Relaxed structures: Mg2GeSiO6

One point defect at a time was put into Mg2GeSiO6: Mg vacancy (site 2 of 2); Ge vacancy; Si-on-Ge antisite. The perfect cell has 40 atoms. Its lattice was held, and the atoms relaxed.

A neutral Mg vacancy (site 2 of 2) in Mg2GeSiO6 (R3), 40-atom cell, spin-polarized, relaxed in PBE (VASP):
{"group": "R3", "cell": {"a": 9.802, "c": 13.772}, "sites": [["Ge", "3a", 0, 0, 0.8359], ["Ge", "9b", 0.0021, 0.5026, 0.8456], ["Mg", "3a", 0, 0, 0.3605], ["Mg", "9b", 0.0029, 0.5014, 0.6419], ["Mg", "9b", 0.0154, 0.5082, 0.3594], ["O", "9b", 0, 0.3124, 0.4216], ["O", "9b", 0.0001, 0.8145, 0.4256], ["O", "9b", 0.0076, 0.1503, 0.241], ["O", "9b", 0.0111, 0.6532, 0.2433], ["O", "9b", 0.0155, 0.2005, 0.5742], ["O", "9b", 0.0182, 0.8513, 0.0901], ["O", "9b", 0.1729, 0.1493, 0.7614], ["O", "9b", 0.1745, 0.4846, 0.575], ["Si", "3a", 0, 0, 0.1548], ["Si", "9b", 0.001, 0.4992, 0.1567]]}
